Trigonal MgGe2SnS5 from first principles

MgGe2SnS5 was built from MgGe2SnTe5 (P3m1; itself made from Ge2Sb2Te5 by substitution) by replacing Te by S.

How was it computed?
Structure relaxed by rev-vdW-DF2 in the program VASP. Also run on that structure: the hybrid HSE06 (VASP). Relaxed separately: LDA (GPAW).

Computing times, on virtual CPUs of a shared server
Method | k-points | One run
rev-vdW-DF2 (VASP) | 10×10×2 | not given
LDA (GPAW) | 10×10×2 | 2.2 min on 2 CPUs
SCAN (VASP) | 10×10×2 | not given
HSE06 (VASP) | 6×6×1 | not given
One run is the wall time to compute the 9-atom cell from scratch, at fixed geometry with those k-points, plus any analysis of its bands, orbitals and charges, which differs between methods.

The HSE06 k-mesh misses a band edge, which was reached by a step of 0.17 eV along the rev-vdW-DF2 bands. The formation energy's elemental references include the S8 molecule.

Where are the atoms?
The crystal is trigonal (P3m1). Its primitive cell in POSCAR format:
MgGe2SnS5
1.0
0 3.3107 1.9114
0 -3.3107 1.9114
14.952 0 0
Mg Ge Sn S
1 2 1 5
Direct
0 0 0.6454
0.3333 0.6667 0.8801
0.6667 0.3333 0.1004
0 0 0.3308
0 0 0.0148
0.6667 0.3333 0.7947
0.3333 0.6667 0.2241
0.3333 0.6667 0.5874
0.6667 0.3333 0.4224

Mg has 3 S at 2.37 Å; Sn has 6 S at 2.60 to 2.72 Å; Ge has 6 S at 2.55 to 2.99 Å.

What does the calculation predict?
Method | Band gap (eV) | Formation energy (eV/atom) | Volume per atom (Å³)
rev-vdW-DF2 | 0.15 | −0.586 | 21.03
HSE06 | 0.31 | n/a | n/a
LDA | 0.00 | −0.586 | 19.39